Computed properties of Ba2CaTi3O9 (Amm2)

The starting structure is that of BaTiO3 (Amm2), with 1/3 of the Ba replaced by Ca in one ordered arrangement.

The geometry is from PBE (Quantum ESPRESSO, 40 Ry cutoff) under symmetry constraints. Single-point runs followed with r2SCAN (VASP). Values from the machine-learned potential MACE-MPA-0+D3(BJ) follow a separate relaxation.

Computing times, on virtual CPUs of a shared server
Method | k-points | One run
PBE (Quantum ESPRESSO) | 6×5×5 | 2.6 min on 8 CPUs
r2SCAN (VASP) | 6×5×5 | not given
MACE-MPA-0+D3(BJ) | n/a | 1 s on 1 CPU
One run is the wall time to compute the 15-atom cell from scratch, at fixed geometry with those k-points, plus any analysis of its bands, orbitals and charges, which differs between methods.

A machine-learned potential finds that this structure, once disturbed, distorts and gains at least 10 meV per atom.

Band gap (eV): PBE gives 2.30, r2SCAN gives 2.64
Formation energy (eV/atom): PBE gives −3.091, MACE-MPA-0+D3(BJ) gives −3.312
Volume per atom (Å³): PBE gives 12.93, MACE-MPA-0+D3(BJ) gives 12.56
Harmonic-mean electron mass (m_e): PBE gives 0.825
Harmonic-mean hole mass (m_e): PBE gives 1.34

In PBE the gap is indirect; the valence edge is mainly O p; the conduction edge is mainly Ti d.

At 0 K, MACE-MPA-0+D3(BJ) finds it unstable, with imaginary vibration at the zone centre (down to 74i cm⁻¹).

The crystal is orthorhombic, Amm2 (No. 38), with a = 3.938 Å, b = 5.702 Å, c = 17.275 Å. Its sites are O 4e (1/2, 0.242, 0.2428), 2a (0, 0, 0.1542), 4e (1/2, 0.256, 0.4135), 2a (0, 0, 0.8296), 4e (1/2, 0.246, 0.0739), 2a (0, 0, 0.4961); Ca 2a (0, 0, 0.0154); Ti 2b (1/2, 0, 0.1710), 2b (1/2, 0, 0.8446), 2b (1/2, 0, 0.5048); Ba 2a (0, 0, 0.6682), 2a (0, 0, 0.3355).